Relaxed structures: Sr2Pt3AgAl4

One point defect at a time was put into Sr2Pt3AgAl4: Al vacancy (site 2 of 3); Sr vacancy. The perfect cell has 30 atoms. Its lattice was held, and the atoms relaxed.

Sr2Pt3AgAl4 (P-4m2), relaxed in r2SCAN:
{"group": "P-4m2", "cell": {"a": 4.468, "c": 10.117}, "sites": [["Ag", "1b", 0.5, 0.5, 0], ["Al", "1c", 0.5, 0.5, 0.5], ["Al", "1d", 0, 0, 0.5], ["Al", "2g", 0, 0.5, 0.874], ["Pt", "1a", 0, 0, 0], ["Pt", "2g", 0, 0.5, 0.6254], ["Sr", "2g", 0, 0.5, 0.2476]]}

A neutral Al vacancy (site 2 of 3) in Sr2Pt3AgAl4 (P-4m2), 30-atom cell, relaxed in r2SCAN:
{"group": "C222", "cell": {"a": 6.319, "b": 18.957, "c": 10.117}, "sites": [["Ag", "2b", 0, 0.5, 0], ["Ag", "4g", 0, 0.1635, 0], ["Al", "2c", 0, 0.5, 0.5], ["Al", "4h", 0, 0.1683, 0.5], ["Al", "4h", 0, 0.3305, 0.5], ["Al", "4k", 0.25, 0.25, 0.8775], ["Al", "8l", 0.2456, 0.4174, 0.1276], ["Pt", "2a", 0, 0, 0], ["Pt", "4g", 0, 0.3343, 0], ["Pt", "4k", 0.25, 0.25, 0.6285], ["Pt", "8l", 0.2382, 0.4121, 0.3762], ["Sr", "4k", 0.25, 0.25, 0.2445], ["Sr", "8l", 0.2392, 0.0805, 0.742]]}

A neutral Al vacancy (site 2 of 3) in Sr2Pt3AgAl4 (P-4m2), 30-atom cell, relaxed in PBEsol:
{"group": "C222", "cell": {"a": 6.233, "b": 18.699, "c": 10.203}, "sites": [["Ag", "2b", 0, 0.5, 0], ["Ag", "4g", 0, 0.1638, 0], ["Al", "2c", 0, 0.5, 0.5], ["Al", "4h", 0, 0.1674, 0.5], ["Al", "4h", 0, 0.3313, 0.5], ["Al", "4k", 0.25, 0.25, 0.8755], ["Al", "8l", 0.2462, 0.4173, 0.1292], ["Pt", "2a", 0, 0, 0], ["Pt", "4g", 0, 0.3342, 0], ["Pt", "4k", 0.25, 0.25, 0.6288], ["Pt", "8l", 0.2408, 0.4133, 0.3753], ["Sr", "4k", 0.25, 0.25, 0.2461], ["Sr", "8l", 0.2408, 0.0807, 0.7422]]}

A neutral Sr vacancy in Sr2Pt3AgAl4 (P-4m2), 30-atom cell, relaxed in r2SCAN:
29
Lattice="4.4681 -4.4681 0 4.4681 8.9362 0 0 0 10.1173" pbc="T T T"
Pt 4.468 0 0.025
Ag 2.234 2.234 0.012
Ag 6.76 2.296 0.049
Pt 4.515 4.454 0.01
Pt 8.889 4.482 0.01
Ag 6.645 6.64 0.049
Al 2.151 -0.055 1.275
Al 2.317 4.523 1.275
Al 6.702 4.468 1.396
Sr 4.474 -2.214 2.504
Sr 4.462 2.214 2.504
Pt 2.269 0.038 3.774
Pt 6.668 -0.038 3.774
Pt 6.702 4.468 3.85
Al 6.781 2.201 4.976
Al 4.436 4.545 4.972
Al 6.623 6.735 4.976
Al 4.5 8.859 4.972
Al 4.468 0 5.08
Al 2.234 2.234 5.079
Pt 4.439 -2.26 6.301
Pt 4.498 2.26 6.301
Pt 4.468 6.702 6.336
Sr 2.229 0 7.631
Sr 2.239 4.468 7.631
Sr 6.702 4.468 7.557
Al 4.435 -2.24 8.859
Al 4.501 2.24 8.859
Al 4.468 6.702 8.856

A neutral Sr vacancy in Sr2Pt3AgAl4 (P-4m2), 30-atom cell, relaxed in PBEsol:
29
Lattice="4.4074 -4.4074 0 4.4074 8.8148 0 0 0 10.2028" pbc="T T T"
Pt 4.407 0 0.035
Ag 2.204 2.204 0.016
Ag 6.661 2.262 0.034
Pt 4.456 4.399 0.003
Pt 8.766 4.416 0.003
Ag 6.562 6.553 0.034
Al 2.119 -0.057 1.298
Al 2.288 4.464 1.298
Al 6.611 4.407 1.41
Sr 4.416 -2.182 2.528
Sr 4.399 2.182 2.528
Pt 2.237 0.037 3.793
Pt 6.578 -0.037 3.793
Pt 6.611 4.407 3.864
Al 6.671 2.173 5.03
Al 4.379 4.465 5.027
Al 6.552 6.642 5.03
Al 4.436 8.758 5.027
Al 4.407 0 5.124
Al 2.204 2.204 5.123
Pt 4.378 -2.229 6.375
Pt 4.436 2.229 6.375
Pt 4.407 6.611 6.393
Sr 6.611 4.407 7.618
Sr 2.199 0.003 7.689
Sr 2.208 4.405 7.689
Al 4.382 -2.206 8.924
Al 4.433 2.206 8.924
Al 4.407 6.611 8.908
